Relaxed structures: TiRuO4

Films of TiRuO4 with (010) faces were cut to different thicknesses. Each has the bulk's composition, and bare surfaces. Indices refer to the conventional cell of the ordered crystal (Cmmm). On the tetragonal axes of the simpler crystal in which Ti and Ru aren't told apart, (010) is of the type {110}. The in-plane lattice was held at the bulk's, and all atoms relaxed.

TiRuO4 (Cmmm), spin-polarized, relaxed in PBE:
{"group": "Cmmm", "cell": {"a": 6.547, "b": 6.662, "c": 2.968}, "sites": [["O", "4h", 0.1944, 0, 0.5], ["O", "4i", 0, 0.3015, 0], ["Ru", "2c", 0, 0.5, 0.5], ["Ti", "2a", 0, 0, 0]]}

The (010) surface of TiRuO4 (Cmmm), 6.7 Å film, spin-polarized, relaxed in PBE:
12
Lattice="2.9686 0 0 0 6.5468 0 0 0 18.972" pbc="T T F"
O 0 0 6.455
Ru 1.484 0 7.617
O 1.484 2.05 7.699
O 1.484 4.497 7.699
Ti 0 3.273 8.076
O 0 0 9.072
O 0 3.273 9.9
Ti 0 0 10.896
O 1.484 1.223 11.273
O 1.484 5.323 11.273
Ru 1.484 3.273 11.355
O 0 3.273 12.517

The (010) surface of TiRuO4 (Cmmm), 10.0 Å film, spin-polarized, relaxed in PBE:
18
Lattice="2.9686 0 0 0 6.5468 0 0 0 22.302" pbc="T T F"
O 0 0 6.549
Ru 1.484 0 7.725
O 1.484 2.046 7.671
O 1.484 4.501 7.671
Ti 0 3.273 7.977
O 0 0 9.112
O 0 3.273 9.799
Ti 0 0 11.151
O 1.484 1.276 11.151
Ru 1.484 3.273 11.151
O 1.484 5.27 11.151
O 0 3.273 12.503
O 0 0 13.19
Ti 0 3.273 14.325
Ru 1.484 0 14.577
O 1.484 2.046 14.631
O 1.484 4.501 14.631
O 0 0 15.753

The (010) surface of TiRuO4 (Cmmm), 13.3 Å film, spin-polarized, relaxed in PBE:
24
Lattice="2.9686 0 0 0 6.5468 0 0 0 25.6321" pbc="T T F"
O 0 0 6.491
Ru 1.484 0 7.66
O 1.484 2.047 7.671
O 1.484 4.5 7.671
Ti 0 3.273 8.028
O 0 0 9.062
O 0 3.273 9.837
Ti 0 0 11.011
O 1.484 1.276 11.131
O 1.484 5.27 11.131
Ru 1.484 3.273 11.262
O 0 3.273 12.533
O 0 0 13.099
Ru 1.484 0 14.37
O 1.484 1.997 14.501
O 1.484 4.55 14.501
Ti 0 3.273 14.621
O 0 0 15.795
O 0 3.273 16.571
Ti 0 0 17.604
O 1.484 1.227 17.961
Ru 1.484 3.273 17.972
O 1.484 5.32 17.961
O 0 3.273 19.141
